MnRh3B2C2 (P-6m2)

The starting structure is that of RhB (P6_3/mmc), with 1/4 of the Rh replaced by Mn and 1/2 of the B replaced by C in one ordered arrangement.

GPAW relaxed the cell in LDA, with GPAW's LDA PAW data sets, plane waves to 500 eV, Gaussian smearing of 0.1 eV.

Computing times, on virtual CPUs of a shared server
Method | k-points | One run
LDA (GPAW) | 13×13×4 | 2.6 min on 2 CPUs
r2SCAN (VASP) | 13×13×4 | not given
One run is the wall time to compute the 8-atom cell from scratch, at fixed geometry with those k-points, plus any analysis of its bands, orbitals and charges, which differs between methods.

The density of states is a broadened average over interpolated bands, and can be 20% or more from the value at the Fermi level itself. The properties listed below are for a state with no moment on Mn. The formation energy's elemental references include diamond-cubic C and antiferromagnetic fcc Mn. The k-mesh alone can make changes of about 3% in the density of states, so its trend here is hardly resolved.

Hexagonal, P-6m2 (No. 187), with a = 3.166 Å, c = 8.575 Å
B 2g (0, 0, 0.373)
C 2g (0, 0, 0.090)
Mn 1e (2/3, 1/3, 0)
Rh 2h (1/3, 2/3, 0.244), 1f (2/3, 1/3, 1/2)

Property | LDA
Formation energy (eV/atom) | 0.099
Volume per atom (Å³) | 9.30
Density of states at E_F (states/eV per atom) | 0.29

It has no band gap in LDA, and the states at the Fermi level are mainly Mn d and Rh d. The machine-learned potential SevenNet-0 has no result, as it relaxes the parent to another structure.

In LDA it is unstable against its elements.